Hexagonal RbAgTe from first principles

RbAgTe was built from RbAgS (P63/mmc) by replacing S by Te.

Method
The geometry is from HSE06 (VASP, 450 eV cutoff) under symmetry constraints. Single-point runs followed with G0W0@HSE06 (VASP).

Computing times, on virtual CPUs of a shared Intel Xeon server
Method | k-points | One run
HSE06 (VASP) | 5×5×3 | 5.6 min on 8 CPUs
r2SCAN (VASP) | 6×6×3 | 2.9 min on 1 CPU
SCAN (VASP) | 6×6×3 | 2.9 min on 1 CPU
MN15 (VASP) | 4×4×2 | 4.2 min on 2 CPUs
G0W0@HSE06 (VASP) | 3×3×1 | 7.3 min on 16 CPUs
evGW@r2SCAN (VASP) | 3×3×1 | 12 min on 16 CPUs
One run is the wall time to compute the 6-atom cell from scratch, at fixed geometry with those k-points, plus any analysis of its bands, orbitals and charges, which differs between methods. Semilocal runs correct the energies, forces and stresses of HSE06 (VASP) for a coarse k-mesh, and a single run's time leaves them out.

The G0W0@HSE06 gap is rough, as its basis and k-mesh aren't fully converged. Spin-orbit coupling is left out of the properties listed below, though the crystal holds Te.

Structure
The crystal is hexagonal, P63/mmc (No. 194), with a = 4.827 Å, c = 10.464 Å. Its sites are Te 2d (2/3, 1/3, 1/4); Rb 2a (0, 0, 0); Ag 2c (1/3, 2/3, 1/4).

Properties
Property | Method and value
Band gap (eV) | HSE06 gives 1.28, G0W0@HSE06 gives 1.59
Formation energy (eV/atom) | HSE06 gives −0.776
Volume per atom (Å³) | HSE06 gives 35.19

In HSE06 the gap is direct; the valence edge is mainly Te p and Ag d; the conduction edge is mainly Ag s and Te s. evGW@r2SCAN tends to overestimate gaps. The self-consistent evGW@r2SCAN in the program VASP gives a band gap of 1.52 eV. WC in the program ABINIT disagrees on the band gap, giving 0.34 eV. All-electron PBEsol in the program Elk disagrees on the band gap, giving 0.35 eV.

Stability
At 0 K, PBEsol in the program Quantum ESPRESSO finds no imaginary vibration at the zone centre.